Relaxed structures: SiSe2

In SiSe2, one Se atom in 24 was replaced by P, Cl or Br. All runs used one cell of 36 atoms, in which the atoms and the lattice relaxed.

P substituting for Se in SiSe2 (C2/c), 1 in 24, spin-polarized, relaxed in PBE+D3(BJ):
36
Lattice="8.6965 4.819 -2.9078 -8.649 4.7237 -2.9177 0.0541 9.5474 5.8332" pbc="T T T"
Si 0.056 9.583 -4.409
Se -1.557 5.933 -2.916
P -7.426 5.991 -2.924
Se 4.217 5.977 -2.919
Se -4.397 8.309 -2.922
Se 1.353 8.361 -2.938
Se -1.24 10.766 -2.907
Si -2.879 4.763 -1.455
Si 2.928 4.767 -1.456
Si -5.713 9.49 -1.462
Si 0.069 9.56 -1.464
Si 5.857 9.547 -1.436
Se -1.589 3.504 -0.024
Se -4.127 5.971 0.036
Se 1.628 5.969 0.003
Se -7.005 8.274 -0.007
Se -1.224 8.35 -0.001
Se 4.528 8.365 0.011
Se -4.428 10.707 -0.003
Se 7.179 10.726 0.018
Se 1.364 10.76 0.005
Se -1.553 13.068 0.039
Se 4.28 13.122 0.006
Se 1.666 15.516 -0.001
Si -5.723 9.496 1.451
Si 0.056 9.565 1.468
Si 5.839 9.557 1.47
Si -2.845 14.319 1.462
Si 2.969 14.319 1.462
Se 1.339 8.371 2.945
Se -1.262 10.766 2.911
Se 4.537 10.796 2.897
Se 1.674 13.113 2.923
Se -4.216 13.19 2.928
Se 7.432 13.16 2.931
Si 0.043 9.593 4.416

Cl substituting for Se in SiSe2 (C2/c), 1 in 24, spin-polarized, relaxed in PBE+D3(BJ):
36
Lattice="8.6196 4.7993 -2.9012 -8.6246 4.7953 -2.9251 0.0099 9.591 5.8205" pbc="T T T"
Si -0.124 9.484 -4.3
Cl -7.473 5.928 -2.916
Se -1.568 6.027 -2.916
Se 4.17 6.017 -2.881
Se -4.518 8.302 -2.929
Se 1.333 8.389 -2.924
Se -1.328 10.813 -2.888
Si -2.868 4.807 -1.463
Si 2.856 4.78 -1.453
Si -5.76 9.569 -1.467
Si 0.046 9.627 -1.452
Si 5.777 9.592 -1.447
Se -1.575 3.567 -0.02
Se -4.138 6.026 0.013
Se 1.579 6.009 0.009
Se -7.04 8.376 0.019
Se -1.237 8.41 0.007
Se 4.481 8.378 0.011
Se -4.439 10.798 -0.039
Se 7.081 10.809 0.002
Se 1.351 10.851 -0.014
Se -1.562 13.189 0.003
Se 4.205 13.204 0.003
Se 1.604 15.63 -0.003
Si -5.723 9.606 1.444
Si 0.06 9.639 1.444
Si -2.865 14.415 1.447
Si 5.777 9.606 1.46
Si 2.896 14.41 1.457
Se 1.355 8.404 2.912
Se -1.295 10.838 2.887
Se 4.479 10.841 2.903
Se 7.26 13.105 2.91
Se -4.185 13.213 2.9
Se 1.577 13.184 2.884
Si -0.1 9.497 4.293

Br substituting for Se in SiSe2 (C2/c), 1 in 24, relaxed in PBE+D3(BJ):
36
Lattice="8.6715 4.7868 -2.9043 -8.6777 4.7801 -2.9347 0.0134 9.5672 5.8395" pbc="T T T"
Si -0.106 9.472 -4.295
Br -7.354 6.031 -2.914
Se -1.595 6.001 -2.92
Se 4.19 6.007 -2.901
Se -4.514 8.323 -2.935
Se 1.305 8.331 -2.898
Se -1.334 10.777 -2.875
Si -2.893 4.78 -1.468
Si 2.884 4.781 -1.457
Si -5.785 9.56 -1.468
Si 0.024 9.581 -1.442
Si 5.795 9.562 -1.448
Se -1.596 3.558 -0.015
Se -4.179 5.989 0.002
Se 1.593 5.992 0.009
Se -7.071 8.361 0.009
Se -1.27 8.37 0.012
Se 4.504 8.353 0.019
Se -4.473 10.782 -0.028
Se 1.336 10.797 -0.008
Se 7.097 10.783 0.001
Se -1.577 13.156 -0.002
Se 4.212 13.168 0.006
Se 1.611 15.586 0.005
Si -5.764 9.586 1.45
Si 0.041 9.587 1.445
Si 5.802 9.58 1.468
Si -2.88 14.368 1.453
Si 2.91 14.375 1.464
Se 1.335 8.341 2.894
Se -1.302 10.792 2.884
Se 4.509 10.807 2.923
Se 7.333 13.096 2.93
Se -4.187 13.152 2.905
Se 1.604 13.153 2.907
Si -0.076 9.476 4.296
